Relaxed structures: HfGeSi2O8

Biaxial strain was applied to HfGeSi2O8 in the (001) plane. Positive strain is tensile. The atoms and the rest of the lattice relaxed, so that the only stress is the imposed one.

HfGeSi2O8 (I-4m2), -1.6% biaxial strain in the (001) plane, relaxed in PBE:
{"group": "I-4m2", "cell": {"a": 6.342, "c": 6.109}, "sites": [["Ge", "2a", 0, 0, 0], ["Hf", "2c", 0, 0.5, 0.25], ["O", "8i", 0, 0.1857, 0.3178], ["O", "8i", 0, 0.3062, 0.932], ["Si", "2b", 0, 0, 0.5], ["Si", "2d", 0, 0.5, 0.75]]}

HfGeSi2O8 (I-4m2), -0.8% biaxial strain in the (001) plane, relaxed in PBE:
{"group": "I-4m2", "cell": {"a": 6.394, "c": 6.069}, "sites": [["Ge", "2a", 0, 0, 0], ["Hf", "2c", 0, 0.5, 0.25], ["O", "8i", 0, 0.1851, 0.3166], ["O", "8i", 0, 0.3073, 0.9325], ["Si", "2b", 0, 0, 0.5], ["Si", "2d", 0, 0.5, 0.75]]}

HfGeSi2O8 (I-4m2), +0.8% biaxial strain in the (001) plane, relaxed in PBE:
{"group": "I-4m2", "cell": {"a": 6.497, "c": 5.998}, "sites": [["Ge", "2a", 0, 0, 0], ["Hf", "2c", 0, 0.5, 0.25], ["O", "8i", 0, 0.1837, 0.3142], ["O", "8i", 0, 0.3097, 0.9333], ["Si", "2b", 0, 0, 0.5], ["Si", "2d", 0, 0.5, 0.75]]}

HfGeSi2O8 (I-4m2), +1.6% biaxial strain in the (001) plane, relaxed in PBE:
{"group": "I-4m2", "cell": {"a": 6.548, "c": 5.966}, "sites": [["Ge", "2a", 0, 0, 0], ["Hf", "2c", 0, 0.5, 0.25], ["O", "8i", 0, 0.1829, 0.3131], ["O", "8i", 0, 0.3109, 0.9337], ["Si", "2b", 0, 0, 0.5], ["Si", "2d", 0, 0.5, 0.75]]}

HfGeSi2O8 (I-4m2), +1.6% biaxial strain in the (001) plane, other dimensions held, relaxed in PBE:
{"group": "I-4m2", "cell": {"a": 6.548, "c": 6.032}, "sites": [["Ge", "2a", 0, 0, 0], ["Hf", "2c", 0, 0.5, 0.25], ["O", "8i", 0, 0.1833, 0.3144], ["O", "8i", 0, 0.3112, 0.9338], ["Si", "2b", 0, 0, 0.5], ["Si", "2d", 0, 0.5, 0.75]]}
